Crystal record: PtAgF6 (C2/m)

PtAgF6 was built from PtAgF6 (P-1) by relaxing it anew from a structure of space group C2/m.

We optimised the atoms and lattice with plane-wave r2SCAN in VASP, keeping the symmetry. We then ran OFR2 (VASP) on the result. For comparison we relaxed it with PBEsol (VASP).

Computing times, on virtual CPUs of a shared Intel Xeon server
Method | k-points | One run
r2SCAN (VASP) | 9×9×8 | not given
r2SCAN (GPAW) | 9×9×8 | 8.8 min on 8 CPUs
PBEsol (VASP) | 9×9×8 | not given
OFR2 (VASP) | 9×9×8 | not given
One run is the wall time to compute the 8-atom cell from scratch, at fixed geometry with those k-points, plus any analysis of its bands, orbitals and charges, which differs between methods.

The cell's proportions changed by 47% as it relaxed. A machine-learned potential finds that this structure, once disturbed, distorts and gains at least 14 meV per atom. OFR2 is an orbital-free form of r2SCAN, made for metals, which takes the density's Laplacian in place of the kinetic energy density. The density of states is a broadened average over interpolated bands, and can be 20% or more from the value at the Fermi level itself. In r2SCAN another structure, of space group R-3, lies 21 meV/atom lower.

The crystal is monoclinic (C2/m). Its primitive cell in extended XYZ format, in Å:
8
Lattice="5.24 -2.8385 -0.1365 5.24 2.8385 -0.1365 -3.0994 0 4.0341" pbc="T T T"
F 1.759 0 1.798
F 5.622 0 1.963
F 3.602 -1.381 3.238
F 3.778 1.381 0.523
F 3.778 -1.381 0.523
F 3.602 1.381 3.238
Ag 0 0 0
Pt 3.69 0 1.881

Formation energy (eV/atom): r2SCAN gives −1.424, PBEsol gives −1.255
Volume per atom (Å³): r2SCAN gives 14.70, PBEsol gives 15.00
Density of states within 0.4 eV of E_F (states/eV per atom): r2SCAN gives 0.51, PBEsol gives 0.67, OFR2 gives 0.57

It has no band gap in r2SCAN, and the states at the Fermi level are mainly Ag d, F p and Pt d. The hybrid HSE06 in the program VASP has no result, as it failed a test of convergence. The machine-learned potential SevenNet-l3i5 has no result, as it relaxes the crystal to another structure.